Relaxed structures: CdZnIn4O8

In CdZnIn4O8 at 20 GPa, every In atom was replaced by Al or Sc. Each began in the structure of CdZnIn4O8, and the atoms and the lattice relaxed at 20 GPa within its symmetry.

CdZnSc4O8 (F-43m), at 20 GPa, relaxed in r2SCAN (VASP):
{"group": "F-43m", "cell": {"a": 8.601}, "sites": [["Cd", "4a", 0, 0, 0], ["O", "16e", 0.1181, 0.1181, 0.3819], ["O", "16e", 0.1397, 0.1397, 0.8603], ["Sc", "16e", 0.1247, 0.1247, 0.6247], ["Zn", "4c", 0.25, 0.25, 0.25]]}

CdZnSc4O8 (F-43m), at 20 GPa, relaxed in PBEsol (Quantum ESPRESSO):
{"group": "F-43m", "cell": {"a": 8.538}, "sites": [["Cd", "4a", 0, 0, 0], ["O", "16e", 0.1178, 0.1178, 0.3822], ["O", "16e", 0.1397, 0.1397, 0.8603], ["Sc", "16e", 0.1247, 0.1247, 0.6247], ["Zn", "4c", 0.25, 0.25, 0.25]]}
